Relaxed structures: Zr2PdGe2

Films of Zr2PdGe2 with (100) faces were cut to different thicknesses. Each has the bulk's composition, and bare surfaces. Indices refer to the conventional cell of the ordered crystal (P4/mbm). The in-plane lattice was held at the bulk's, and all atoms relaxed.

Zr2PdGe2 (P4/mbm), relaxed in r2SCAN+D3(BJ)-ATM:
{"group": "P4/mbm", "cell": {"a": 6.62, "c": 4.041}, "sites": [["Ge", "4h", 0.132, 0.368, 0.5], ["Pd", "2b", 0, 0, 0.5], ["Zr", "4g", 0.1735, 0.6735, 0]]}

The (100) surface of Zr2PdGe2 (P4/mbm), 6.6 Å film, relaxed in r2SCAN:
10
Lattice="6.6413 0 0 0 4.0529 0 0 0 18.5585" pbc="T T F"
Ge 2.47 2.026 6.515
Zr 4.526 0 6.639
Pd 0.012 2.026 7.802
Ge 4.21 2.026 8.419
Zr 2.064 0 8.595
Zr 5.384 0 9.964
Ge 0.89 2.026 10.14
Pd 3.333 2.026 10.756
Zr 1.205 0 11.919
Ge 5.791 2.026 12.043

The (100) surface of Zr2PdGe2 (P4/mbm), 6.6 Å film, relaxed in PBEsol:
10
Lattice="6.5787 0 0 0 4.0334 0 0 0 18.5585" pbc="T T F"
Ge 2.43 2.017 6.537
Zr 4.536 0 6.683
Pd 6.57 2.017 7.784
Ge 4.146 2.017 8.449
Zr 2.055 0 8.61
Zr 5.344 0 9.948
Ge 0.857 2.017 10.109
Pd 3.28 2.017 10.774
Zr 1.246 0 11.876
Ge 5.719 2.017 12.022

The (100) surface of Zr2PdGe2 (P4/mbm), 6.6 Å film, relaxed in r2SCAN+D3(BJ)-ATM:
10
Lattice="6.6206 0 0 0 4.0408 0 0 0 18.5585" pbc="T T F"
Ge 2.463 2.02 6.516
Zr 4.535 0 6.647
Pd 0.002 2.02 7.795
Ge 4.186 2.02 8.428
Zr 2.055 0 8.593
Zr 5.365 0 9.966
Ge 0.876 2.02 10.131
Pd 3.312 2.02 10.763
Zr 1.225 0 11.912
Ge 5.773 2.02 12.042

The (100) surface of Zr2PdGe2 (P4/mbm), 9.9 Å film, relaxed in r2SCAN:
15
Lattice="6.6413 0 0 0 4.0529 0 0 0 21.8479" pbc="T T F"
Ge 2.507 2.026 6.528
Zr 4.592 0 6.65
Pd 6.609 2.026 7.741
Ge 4.148 2.026 8.484
Zr 2.108 0 8.59
Zr 5.462 0 9.79
Ge 0.912 2.026 10.078
Pd 3.321 2.026 10.924
Ge 5.729 2.026 11.77
Zr 1.179 0 12.058
Zr 4.533 0 13.257
Ge 2.493 2.026 13.364
Pd 0.033 2.026 14.107
Zr 2.049 0 15.198
Ge 4.135 2.026 15.32

The (100) surface of Zr2PdGe2 (P4/mbm), 9.9 Å film, relaxed in PBEsol:
15
Lattice="6.5787 0 0 0 4.0334 0 0 0 21.8479" pbc="T T F"
Ge 2.461 2.017 6.564
Zr 4.583 0 6.696
Pd 6.561 2.017 7.751
Ge 4.115 2.017 8.507
Zr 2.114 0 8.636
Zr 5.419 0 9.806
Ge 0.905 2.017 10.076
Pd 3.289 2.017 10.924
Ge 5.674 2.017 11.771
Zr 1.16 0 12.042
Zr 4.465 0 13.212
Ge 2.464 2.017 13.341
Pd 0.018 2.017 14.097
Zr 1.996 0 15.152
Ge 4.118 2.017 15.284

The (100) surface of Zr2PdGe2 (P4/mbm), 9.9 Å film, relaxed in r2SCAN+D3(BJ)-ATM:
15
Lattice="6.6206 0 0 0 4.0408 0 0 0 21.8479" pbc="T T F"
Ge 2.496 2.02 6.535
Zr 4.593 0 6.658
Pd 6.591 2.02 7.742
Ge 4.134 2.02 8.49
Zr 2.106 0 8.6
Zr 5.445 0 9.796
Ge 0.908 2.02 10.078
Pd 3.31 2.02 10.924
Ge 5.713 2.02 11.77
Zr 1.175 0 12.052
Zr 4.515 0 13.248
Ge 2.486 2.02 13.358
Pd 0.03 2.02 14.106
Zr 2.028 0 15.19
Ge 4.125 2.02 15.313

The (100) surface of Zr2PdGe2 (P4/mbm), 13.2 Å film, relaxed in r2SCAN:
20
Lattice="6.6413 0 0 0 4.0529 0 0 0 25.1373" pbc="T T F"
Ge 2.486 2.026 6.518
Zr 4.549 0 6.609
Pd 0 2.026 7.724
Ge 4.175 2.026 8.441
Zr 2.123 0 8.598
Zr 5.456 0 9.762
Ge 0.893 2.026 10.076
Pd 3.318 2.026 10.862
Ge 5.743 2.026 11.795
Zr 1.143 0 12.052
Zr 4.464 0 13.086
Ge 2.422 2.026 13.342
Pd 6.638 2.026 14.275
Ge 4.214 2.026 15.062
Zr 2.135 0 15.375
Zr 5.443 0 16.54
Ge 0.855 2.026 16.696
Pd 3.32 2.026 17.414
Zr 1.229 0 18.528
Ge 5.807 2.026 18.619

The (100) surface of Zr2PdGe2 (P4/mbm), 13.2 Å film, relaxed in PBEsol:
20
Lattice="6.5787 0 0 0 4.0334 0 0 0 25.1373" pbc="T T F"
Ge 2.441 2.017 6.566
Zr 4.552 0 6.675
Pd 6.572 2.017 7.75
Ge 4.126 2.017 8.487
Zr 2.117 0 8.649
Zr 5.403 0 9.797
Ge 0.883 2.017 10.086
Pd 3.283 2.017 10.888
Ge 5.681 2.017 11.809
Zr 1.123 0 12.049
Zr 4.413 0 13.088
Ge 2.392 2.017 13.329
Pd 6.573 2.017 14.249
Ge 4.173 2.017 15.052
Zr 2.114 0 15.34
Zr 5.407 0 16.488
Ge 0.837 2.017 16.651
Pd 3.283 2.017 17.387
Zr 1.263 0 18.462
Ge 5.731 2.017 18.572

The (100) surface of Zr2PdGe2 (P4/mbm), 13.2 Å film, relaxed in r2SCAN+D3(BJ)-ATM:
20
Lattice="6.6206 0 0 0 4.0408 0 0 0 25.1373" pbc="T T F"
Ge 2.476 2.02 6.529
Zr 4.557 0 6.625
Pd 6.617 2.02 7.729
Ge 4.156 2.02 8.455
Zr 2.117 0 8.61
Zr 5.437 0 9.775
Ge 0.887 2.02 10.08
Pd 3.305 2.02 10.87
Ge 5.724 2.02 11.798
Zr 1.139 0 12.053
Zr 4.449 0 13.085
Ge 2.414 2.02 13.339
Pd 6.615 2.02 14.268
Ge 4.197 2.02 15.058
Zr 2.126 0 15.362
Zr 5.427 0 16.527
Ge 0.846 2.02 16.682
Pd 3.306 2.02 17.409
Zr 1.246 0 18.512
Ge 5.786 2.02 18.608
